Relaxed structures: Fe2Co3Pt2Ni

In Fe2Co3Pt2Ni, every Co atom was replaced by Mn, Rh or Pd. Each began in the structure of Fe2Co3Pt2Ni, and the atoms and the lattice relaxed within its symmetry.

Fe2Pd3Pt2Ni (Amm2), held on the lattice of Fe2Co3Pt2Ni, spin-polarized, relaxed in PBEsol (VASP):
{"group": "Amm2", "cell": {"a": 2.801, "b": 5.552, "c": 12.279}, "sites": [["Fe", "4d", 0, 0.2173, 0.9926], ["Ni", "2b", 0.5, 0, 0.8825], ["Pd", "2b", 0.5, 0, 0.1216], ["Pd", "2b", 0.5, 0, 0.3918], ["Pd", "2b", 0.5, 0, 0.6064], ["Pt", "4d", 0, 0.2392, 0.7563]]}
